Crystal record: CsNaNiO2 (C2/m)

The starting structure is that of KLiMnO2 (C2/m), with Mn replaced by Ni, Li replaced by Na, and K replaced by Cs.

Method
VASP relaxed the atoms and the lattice in PBE+U, with PBE PAW potentials (O, Na_pv, Ni_pv, Cs_sv), a 520 eV cutoff, Gaussian smearing of 0.05 eV, U = 6.2 eV on Ni d and 4×4×3 k-points along the computed cell's own vectors. r2SCAN was run once at that geometry, with no U, from the same starting spins. The spins are collinear and spin–orbit coupling is left out, so no moment has an orbital part. An atom's moment is the part within a sphere round it, so the atoms' moments needn't add up to the cell's. In a test, such moments on V to Ni lay typically 0.2 to 0.4 μB from measured ordered moments. In a test, a search of spin orders like the one below ended with antiparallel spins for three in four known antiferromagnets, and with parallel ones for seven in eight ferromagnets.

Computing times, on virtual CPUs of a shared Intel Xeon server
Method | k-points | Work | Runs | Total CPU time
PBE+U (VASP) | 4×4×3 | 1 cell of 20 atoms, relaxed | 42 | 48 h
r2SCAN (VASP) | 4×4×3 | 1 cell of 20 atoms, fixed geometry | 1 | 2 h
A total includes any relaxation, mostly from another method's geometry, and further runs for band edges, spin states, other properties or references, whose cells and meshes can differ.

The atoms moved far, or the cell changed much in shape, as it relaxed. So its bonds may not be those of the starting structure. The PBE+U formation energy is against the pure elements, each relaxed by the same method but with no U on Ni. It includes the fitted corrections of Wang et al. (2021) that the Materials Project uses: −0.687 eV for each O and −2.541 eV for each Ni. In a test on known compounds, such values lay typically 0.05 eV per atom from measured enthalpies, and over 0.18 in one case of ten. It doesn't show whether the crystal is stable against other compounds.

Structure
The crystal is monoclinic (C2/m). Its 20-atom cell in fractional coordinates:
a, b, c = 6.381, 6.962, 9.292 Å; α, β, γ = 79.2°, 110.26°, 105.83°
O 0.9437 0.7985 0.2496
O 0.0563 0.7015 0.7504
O 0.5887 0.9332 0.356
O 0.4113 0.5668 0.644
O 0.9437 0.2985 0.2496
O 0.0563 0.2015 0.7504
O 0.5887 0.4332 0.356
O 0.4113 0.0668 0.644
Na 0.2846 0.8278 0.4735
Na 0.7154 0.6722 0.5265
Na 0.2846 0.3278 0.4735
Na 0.7154 0.1722 0.5265
Ni 0.1679 0.4876 0.7173
Ni 0.8321 0.0124 0.2827
Ni 0.1679 0.9876 0.7173
Ni 0.8321 0.5124 0.2827
Cs 0.7083 0.8347 0.8694
Cs 0.2917 0.6653 0.1306
Cs 0.7083 0.3347 0.8694
Cs 0.2917 0.1653 0.1306

Spin moments in μB, in the same order of atoms:
PBE+U: 0.00 0.00 0.16 0.16 0.00 0.00 −0.16 −0.16 0.00 0.00 0.00 0.00 1.60 1.60 −1.60 −1.60 0.00 0.00 0.00 0.00
r2SCAN: 0.00 0.00 0.26 0.26 0.00 0.00 −0.26 −0.26 0.00 0.00 0.00 0.00 1.38 1.38 −1.38 −1.38 0.00 0.00 0.00 0.00

Results
Property | Method and value
Net spin moment of the 20-atom cell | PBE+U gives 0.00 μB, r2SCAN gives 0.00 μB
Formation energy | PBE+U gives −1.208 eV/atom
Volume | PBE+U gives 18.53 Å³ per atom

In PBE+U the state given has antiparallel spins that cancel, and a gap at the computed k-points. Its spins started with sizes of 3 μB on Ni. The cell was doubled to hold this order. The crystal was first relaxed from a start with parallel spins, and two other patterns of signs were then tried at that geometry. The lower lay 60 meV per atom of Ni below the first state, so it was relaxed in its turn and is the one given. The first had parallel spins, with a net moment of 8.00 μB for this cell. An order that wasn't tried may lie lower. The relaxation kept the symmetry of the atoms and their starting spins. Any distortions of under 0.02 Å were then averaged out.